Relaxed structures: Pd2Pt3Ni2

In Pd2Pt3Ni2, a fraction x of the Pt atoms was replaced by Mn. Every composition used one cell of 14 atoms with 6 of these sites, and the atoms and the lattice relaxed.

Pd2Pt3Ni2 (Fmm2), spin-polarized, relaxed in PBEsol:
{"group": "Fmm2", "cell": {"a": 3.846, "b": 3.85, "c": 25.745}, "sites": [["Ni", "4a", 0, 0, 0.278], ["Ni", "4a", 0, 0, 0.722], ["Pd", "4a", 0, 0, 0.5774], ["Pd", "4a", 0, 0, 0.8448], ["Pt", "4a", 0, 0, 0.0002], ["Pt", "4a", 0, 0, 0.155], ["Pt", "4a", 0, 0, 0.4226]]}

Pd2Pt3Ni2 (Fmm2), spin-polarized, relaxed in r2SCAN (doubtful):
{"group": "Fmm2", "cell": {"a": 3.872, "b": 3.875, "c": 25.963}, "sites": [["Ni", "4a", 0, 0, 0.2776], ["Ni", "4a", 0, 0, 0.7224], ["Pd", "4a", 0, 0, 0.5774], ["Pd", "4a", 0, 0, 0.8443], ["Pt", "4a", 0, 0, 0.0001], ["Pt", "4a", 0, 0, 0.1556], ["Pt", "4a", 0, 0, 0.4227]]}

Pd4MnPt5Ni4 (Amm2), spin-polarized, relaxed in r2SCAN:
{"group": "Amm2", "cell": {"a": 3.862, "b": 3.868, "c": 25.909}, "sites": [["Mn", "2a", 0, 0, 0.0005], ["Ni", "2a", 0, 0, 0.2776], ["Ni", "2a", 0, 0, 0.7223], ["Ni", "2b", 0.5, 0, 0.2222], ["Ni", "2b", 0.5, 0, 0.7777], ["Pd", "2a", 0, 0, 0.1558], ["Pd", "2a", 0, 0, 0.4242], ["Pd", "2b", 0.5, 0, 0.6544], ["Pd", "2b", 0.5, 0, 0.9241], ["Pt", "2a", 0, 0, 0.5758], ["Pt", "2a", 0, 0, 0.8443], ["Pt", "2b", 0.5, 0, 0.0758], ["Pt", "2b", 0.5, 0, 0.3457], ["Pt", "2b", 0.5, 0, 0.4996]]}

Pd2Mn2PtNi2 (Amm2), spin-polarized, not the ground state, relaxed in r2SCAN:
{"group": "Amm2", "cell": {"a": 3.909, "b": 3.833, "c": 25.539}, "sites": [["Mn", "2a", 0, 0, 0.1549], ["Mn", "2a", 0, 0, 0.4208], ["Mn", "2b", 0.5, 0, 0.504], ["Mn", "2b", 0.5, 0, 0.6538], ["Ni", "2a", 0, 0, 0.2767], ["Ni", "2a", 0, 0, 0.7183], ["Ni", "2b", 0.5, 0, 0.2183], ["Ni", "2b", 0.5, 0, 0.7769], ["Pd", "2a", 0, 0, 0.5813], ["Pd", "2a", 0, 0, 0.8456], ["Pd", "2b", 0.5, 0, 0.0802], ["Pd", "2b", 0.5, 0, 0.3441], ["Pt", "2a", 0, 0, 0.0011], ["Pt", "2b", 0.5, 0, 0.924]]}

Pd4Mn5PtNi4 (Amm2), spin-polarized, not the ground state, relaxed in r2SCAN:
{"group": "Amm2", "cell": {"a": 4.008, "b": 4.007, "c": 24.009}, "sites": [["Mn", "2a", 0, 0, 0.0076], ["Mn", "2a", 0, 0, 0.1553], ["Mn", "2a", 0, 0, 0.4204], ["Mn", "2b", 0.5, 0, 0.6561], ["Mn", "2b", 0.5, 0, 0.9205], ["Ni", "2a", 0, 0, 0.2757], ["Ni", "2a", 0, 0, 0.7188], ["Ni", "2b", 0.5, 0, 0.2191], ["Ni", "2b", 0.5, 0, 0.7762], ["Pd", "2a", 0, 0, 0.5813], ["Pd", "2a", 0, 0, 0.8483], ["Pd", "2b", 0.5, 0, 0.0811], ["Pd", "2b", 0.5, 0, 0.3441], ["Pt", "2b", 0.5, 0, 0.4955]]}

Pd2Mn3Ni2 (Fmm2), spin-polarized, relaxed in PBEsol (doubtful):
{"group": "Fmm2", "cell": {"a": 3.748, "b": 3.749, "c": 24.54}, "sites": [["Mn", "4a", 0, 0, 0.1506], ["Mn", "4a", 0, 0, 0.4311], ["Mn", "4a", 0, 0, 0.9949], ["Ni", "4a", 0, 0, 0.2805], ["Ni", "4a", 0, 0, 0.7164], ["Pd", "4a", 0, 0, 0.5722], ["Pd", "4a", 0, 0, 0.8543]]}

Pd2Mn3Ni2 (Fmm2), spin-polarized, relaxed in r2SCAN (doubtful):
{"group": "Fmm2", "cell": {"a": 4.031, "b": 4.035, "c": 24.02}, "sites": [["Mn", "4a", 0, 0, 0.5822], ["Mn", "4a", 0, 0, 0.8439], ["Mn", "4a", 0, 0, 0.9932], ["Ni", "4a", 0, 0, 0.2815], ["Ni", "4a", 0, 0, 0.7252], ["Pd", "4a", 0, 0, 0.156], ["Pd", "4a", 0, 0, 0.418]]}
